Computed properties of Fe3Co2Pt7Ni2 (P4/mmm)

The starting structure is that of NiPt (P4/mmm), with 3/7 of the Ni replaced by Fe and 2/7 of the Ni replaced by Co in one ordered arrangement.

How was it computed?
Our DFT code relaxed the cell in PBEsol, with our DFT code's soft PAW datasets, plane waves to 420 eV, Gaussian smearing of 0.1 eV. A copy was also relaxed with the machine-learned potential PET-OMat-S.

Computing times, on virtual CPUs of a shared AMD EPYC server
Method | k-points | One run
PBEsol (our DFT code) | 13×13×2 | 2.3 min on 2 CPUs
MVS (VASP) | 13×13×2 | not given
r2SCAN (our DFT code) | 13×13×2 | 1.9 min on 6 CPUs
HSE06 (our DFT code) | 12×12×2 | 2.4 min on 16 CPUs
PET-OMat-S | n/a | under 1 s on 1 CPU
PBEsol+DMFT (w2dynamics) | 14×14×2 | not given
One run is the wall time to compute the 14-atom cell from scratch, at fixed geometry with those k-points, plus any analysis of its bands, orbitals and charges, which differs between methods. DMFT's k-points and times are for primitive cells, which can have fewer atoms, and one run covers its bands and all the iterations of its loop.

The density of states is a broadened average over interpolated bands, and can be 20% or more from the value at the Fermi level itself. Bulk Fe3Co2Pt7Ni2 was computed with parallel spins. At its relaxed geometry under PBEsol, the lower of two antiparallel starts ends within 15 meV per magnetic atom, so the true order is left open. The k-mesh alone can make changes of about 3% in the density of states, so its trend here is hardly resolved.

Where are the atoms?
{"space_group": "P4/mmm (No. 123)", "abc_angstrom": [2.676, 2.676, 25.623], "angles": [90, 90, 90], "sites": [["Fe", "2h", 0.5, 0.5, 0.3544], ["Fe", "1d", 0.5, 0.5, 0.5], ["Co", "2h", 0.5, 0.5, 0.0713], ["Ni", "2h", 0.5, 0.5, 0.2115], ["Pt", "1a", 0, 0, 0], ["Pt", "2g", 0, 0, 0.1408], ["Pt", "2g", 0, 0, 0.2829], ["Pt", "2g", 0, 0, 0.4272]]}

What does the calculation predict?
Property | PBEsol | PET-OMat-S
Formation energy (eV/atom) | −0.139 | −0.162
Bulk modulus (GPa) | 245 | 167
Density of states within 0.4 eV of E_F (states/eV per atom) | 1.10 | n/a
Shear modulus (GPa) | 115 | 89

The hybrid HSE06 in our DFT code disagrees on the density of states within 0.4 eV of E_F, giving 0.41 states/eV per atom. The force field EAM disagrees on the shear modulus, giving 59 GPa.

What is known of its stability?
At 0 K, PBEsol finds no imaginary vibration at the zone centre.